Relaxed structures: Ge5SSe3Te

In Ge5SSe3Te, every Ge atom was replaced by Sn or Pb. Each began in the structure of Ge5SSe3Te, and the atoms and the lattice relaxed within its symmetry.

Ge5SSe3Te (R3m), relaxed in PBE0-1/3 (our DFT code):
{"group": "R3m", "cell": {"a": 3.922, "c": 53.732}, "sites": [["Ge", "3a", 0, 0, 0.0021], ["Ge", "3a", 0, 0, 0.2022], ["Ge", "3a", 0, 0, 0.4081], ["Ge", "3a", 0, 0, 0.6019], ["Ge", "3a", 0, 0, 0.807], ["S", "3a", 0, 0, 0.4952], ["Se", "3a", 0, 0, 0.0991], ["Se", "3a", 0, 0, 0.2932], ["Se", "3a", 0, 0, 0.8936], ["Te", "3a", 0, 0, 0.6976]]}

Ge5SSe3Te (R3m), relaxed in LDA (SIESTA) (doubtful: it relaxed to a cell whose proportions differ from the given one's by over 8%):
{"group": "R3m", "cell": {"a": 3.961, "c": 49.307}, "sites": [["Ge", "3a", 0, 0, 0.1995], ["Ge", "3a", 0, 0, 0.4065], ["Ge", "3a", 0, 0, 0.5993], ["Ge", "3a", 0, 0, 0.806], ["Ge", "3a", 0, 0, 0.999], ["S", "3a", 0, 0, 0.4983], ["Se", "3a", 0, 0, 0.1021], ["Se", "3a", 0, 0, 0.295], ["Se", "3a", 0, 0, 0.8953], ["Te", "3a", 0, 0, 0.699]]}

Sn5SSe3Te (R3m), relaxed in r2SCAN (our DFT code):
{"group": "R3m", "cell": {"a": 4.261, "c": 53.902}, "sites": [["S", "3a", 0, 0, 0.5041], ["Se", "3a", 0, 0, 0.1063], ["Se", "3a", 0, 0, 0.2999], ["Se", "3a", 0, 0, 0.9006], ["Sn", "3a", 0, 0, 0.1956], ["Sn", "3a", 0, 0, 0.4013], ["Sn", "3a", 0, 0, 0.595], ["Sn", "3a", 0, 0, 0.8009], ["Sn", "3a", 0, 0, 0.9942], ["Te", "3a", 0, 0, 0.7021]]}

Sn5SSe3Te (R3m), relaxed in PBEsol (our DFT code):
{"group": "R3m", "cell": {"a": 4.228, "c": 51.585}, "sites": [["S", "3a", 0, 0, 0.4993], ["Se", "3a", 0, 0, 0.1026], ["Se", "3a", 0, 0, 0.7032], ["Se", "3a", 0, 0, 0.8959], ["Sn", "3a", 0, 0, 0.0034], ["Sn", "3a", 0, 0, 0.196], ["Sn", "3a", 0, 0, 0.4027], ["Sn", "3a", 0, 0, 0.5953], ["Sn", "3a", 0, 0, 0.8022], ["Te", "3a", 0, 0, 0.2995]]}

Sn5SSe3Te (R3m), relaxed in HSE06 (our DFT code):
{"group": "R3m", "cell": {"a": 4.256, "c": 53.705}, "sites": [["S", "3a", 0, 0, 0.4962], ["Se", "3a", 0, 0, 0.0996], ["Se", "3a", 0, 0, 0.7002], ["Se", "3a", 0, 0, 0.8938], ["Sn", "3a", 0, 0, 0.0056], ["Sn", "3a", 0, 0, 0.199], ["Sn", "3a", 0, 0, 0.4049], ["Sn", "3a", 0, 0, 0.5985], ["Sn", "3a", 0, 0, 0.8044], ["Te", "3a", 0, 0, 0.2979]]}

Sn5SSe3Te (R3m), relaxed in LDA (SIESTA):
{"group": "R3m", "cell": {"a": 4.228, "c": 51.573}, "sites": [["S", "3a", 0, 0, 0.5008], ["Se", "3a", 0, 0, 0.1042], ["Se", "3a", 0, 0, 0.2971], ["Se", "3a", 0, 0, 0.8976], ["Sn", "3a", 0, 0, 0.1975], ["Sn", "3a", 0, 0, 0.4044], ["Sn", "3a", 0, 0, 0.5972], ["Sn", "3a", 0, 0, 0.8039], ["Sn", "3a", 0, 0, 0.9966], ["Te", "3a", 0, 0, 0.7006]]}

Pb5SSe3Te (R3m), relaxed in r2SCAN (our DFT code):
{"group": "R3m", "cell": {"a": 4.39, "c": 53.729}, "sites": [["Pb", "3a", 0, 0, 0.1982], ["Pb", "3a", 0, 0, 0.4044], ["Pb", "3a", 0, 0, 0.5975], ["Pb", "3a", 0, 0, 0.8037], ["Pb", "3a", 0, 0, 0.9967], ["S", "3a", 0, 0, 0.5006], ["Se", "3a", 0, 0, 0.1037], ["Se", "3a", 0, 0, 0.2971], ["Se", "3a", 0, 0, 0.8977], ["Te", "3a", 0, 0, 0.7004]]}

Pb5SSe3Te (R3m), relaxed in PBEsol (our DFT code):
{"group": "R3m", "cell": {"a": 4.333, "c": 53.05}, "sites": [["Pb", "3a", 0, 0, 0.0035], ["Pb", "3a", 0, 0, 0.1963], ["Pb", "3a", 0, 0, 0.4026], ["Pb", "3a", 0, 0, 0.5956], ["Pb", "3a", 0, 0, 0.8021], ["S", "3a", 0, 0, 0.4992], ["Se", "3a", 0, 0, 0.1022], ["Se", "3a", 0, 0, 0.7029], ["Se", "3a", 0, 0, 0.8961], ["Te", "3a", 0, 0, 0.2995]]}

Pb5SSe3Te (R3m), relaxed in PBE0-1/3 (our DFT code):
{"group": "R3m", "cell": {"a": 4.374, "c": 53.626}, "sites": [["Pb", "3a", 0, 0, 0.1983], ["Pb", "3a", 0, 0, 0.4044], ["Pb", "3a", 0, 0, 0.5978], ["Pb", "3a", 0, 0, 0.8037], ["Pb", "3a", 0, 0, 0.9969], ["S", "3a", 0, 0, 0.5005], ["Se", "3a", 0, 0, 0.1034], ["Se", "3a", 0, 0, 0.2971], ["Se", "3a", 0, 0, 0.8977], ["Te", "3a", 0, 0, 0.7003]]}

Pb5SSe3Te (R3m), relaxed in HSE06 (our DFT code):
{"group": "R3m", "cell": {"a": 4.382, "c": 53.693}, "sites": [["Pb", "3a", 0, 0, 0.198], ["Pb", "3a", 0, 0, 0.4042], ["Pb", "3a", 0, 0, 0.5974], ["Pb", "3a", 0, 0, 0.8034], ["Pb", "3a", 0, 0, 0.9966], ["S", "3a", 0, 0, 0.5008], ["Se", "3a", 0, 0, 0.1037], ["Se", "3a", 0, 0, 0.2973], ["Se", "3a", 0, 0, 0.898], ["Te", "3a", 0, 0, 0.7005]]}

Pb5SSe3Te (R3m), relaxed in LDA (SIESTA):
{"group": "R3m", "cell": {"a": 4.32, "c": 52.87}, "sites": [["Pb", "3a", 0, 0, 0.1979], ["Pb", "3a", 0, 0, 0.4043], ["Pb", "3a", 0, 0, 0.5974], ["Pb", "3a", 0, 0, 0.8037], ["Pb", "3a", 0, 0, 0.9967], ["S", "3a", 0, 0, 0.5008], ["Se", "3a", 0, 0, 0.1038], ["Se", "3a", 0, 0, 0.2972], ["Se", "3a", 0, 0, 0.8978], ["Te", "3a", 0, 0, 0.7005]]}

Sn5SSe3Te (R3m), held on the lattice of Ge5SSe3Te, relaxed in r2SCAN (our DFT code) (doubtful: two programs disagree under PBEsol):
{"group": "R3m", "cell": {"a": 3.946, "c": 53.439}, "sites": [["S", "3a", 0, 0, 0.5008], ["Se", "3a", 0, 0, 0.1042], ["Se", "3a", 0, 0, 0.2969], ["Se", "3a", 0, 0, 0.8975], ["Sn", "3a", 0, 0, 0.1979], ["Sn", "3a", 0, 0, 0.4042], ["Sn", "3a", 0, 0, 0.5973], ["Sn", "3a", 0, 0, 0.8037], ["Sn", "3a", 0, 0, 0.9968], ["Te", "3a", 0, 0, 0.7006]]}

Sn5SSe3Te (R3m), held on the lattice of Ge5SSe3Te, relaxed in PBEsol (our DFT code) (doubtful: two programs disagree under PBEsol):
{"group": "R3m", "cell": {"a": 3.941, "c": 49.452}, "sites": [["S", "3a", 0, 0, 0.5009], ["Se", "3a", 0, 0, 0.1049], ["Se", "3a", 0, 0, 0.2965], ["Se", "3a", 0, 0, 0.897], ["Sn", "3a", 0, 0, 0.1973], ["Sn", "3a", 0, 0, 0.4051], ["Sn", "3a", 0, 0, 0.5968], ["Sn", "3a", 0, 0, 0.8045], ["Sn", "3a", 0, 0, 0.9963], ["Te", "3a", 0, 0, 0.7007]]}

Sn5SSe3Te (R3m), held on the lattice of Ge5SSe3Te, relaxed in HSE06 (our DFT code):
{"group": "R3m", "cell": {"a": 3.949, "c": 52.497}, "sites": [["S", "3a", 0, 0, 0.4992], ["Se", "3a", 0, 0, 0.1026], ["Se", "3a", 0, 0, 0.703], ["Se", "3a", 0, 0, 0.8958], ["Sn", "3a", 0, 0, 0.0032], ["Sn", "3a", 0, 0, 0.1962], ["Sn", "3a", 0, 0, 0.4027], ["Sn", "3a", 0, 0, 0.5956], ["Sn", "3a", 0, 0, 0.8022], ["Te", "3a", 0, 0, 0.2994]]}

Sn5SSe3Te (R3m), held on the lattice of Ge5SSe3Te, relaxed in LDA (SIESTA) (doubtful: it relaxed to a cell whose proportions differ from the given one's by over 8%):
{"group": "R3m", "cell": {"a": 3.96, "c": 49.371}, "sites": [["S", "3a", 0, 0, 0.5008], ["Se", "3a", 0, 0, 0.1048], ["Se", "3a", 0, 0, 0.2967], ["Se", "3a", 0, 0, 0.897], ["Sn", "3a", 0, 0, 0.1972], ["Sn", "3a", 0, 0, 0.4049], ["Sn", "3a", 0, 0, 0.5968], ["Sn", "3a", 0, 0, 0.8045], ["Sn", "3a", 0, 0, 0.9966], ["Te", "3a", 0, 0, 0.7008]]}
